Monoclinic MgZnGe2O6 from first principles

MgZnGe2O6 was built from MgGeO3 (C2/c) by replacing 50% of the Mg by Zn in an ordered pattern.

Method
The geometry is from PBEsol (Quantum ESPRESSO, 45 Ry cutoff) under symmetry constraints. Single-point runs followed with the hybrid HSE06@PBE (GPAW) and r2SCAN (VASP). Values from the machine-learned potential MACE-MPA-0 follow a separate relaxation.

Computing times, on virtual CPUs of a shared server
Method | k-points | One run
PBEsol (Quantum ESPRESSO) | 3×3×4 | 2.5 min on 4 CPUs
r2SCAN (VASP) | 3×3×4 | not given
HSE06@PBE (GPAW) | 2×2×2 | not given
MACE-MPA-0 | n/a | under 1 s on 1 CPU
One run is the wall time to compute the 20-atom cell from scratch, at fixed geometry with those k-points, plus any analysis of its bands, orbitals and charges, which differs between methods.

Structure
{"space_group": "C2/c (No. 15)", "abc_angstrom": [9.699, 9.027, 5.18], "angles": [90, 102.33, 90], "sites": [["O", "8f", 0.1391, 0.4314, 0.084], ["O", "8f", 0.117, 0.7456, 0.1138], ["O", "8f", 0.1158, 0.0872, 0.1322], ["Mg", "4e", 0, 0.0931, 0.75], ["Zn", "4e", 0, 0.2666, 0.25], ["Ge", "8f", 0.3003, 0.0935, 0.22]]}

Mg has 6 O at 2.06 to 2.14 Å; Zn has 6 O at 1.98 to 2.30 Å; Ge has 4 O at 1.73 to 1.81 Å.

Properties
Band gap (eV): PBEsol gives 2.43, HSE06@PBE gives 4.28, r2SCAN gives 3.12
Formation energy (eV/atom): PBEsol gives −1.921, MACE-MPA-0 gives −2.012
Volume per atom (Å³): PBEsol gives 11.08, MACE-MPA-0 gives 12.07
Bulk modulus (GPa): MACE-MPA-0 gives 68
Harmonic-mean electron mass (m_e): PBEsol gives 0.309

In PBEsol the gap is indirect; the valence edge is mainly O p. The force field rigid-ion Morse has no result, as it relaxes the crystal to another structure.

Stability
At 0 K, MACE-MPA-0 finds no imaginary vibration in a supercell of 40 atoms.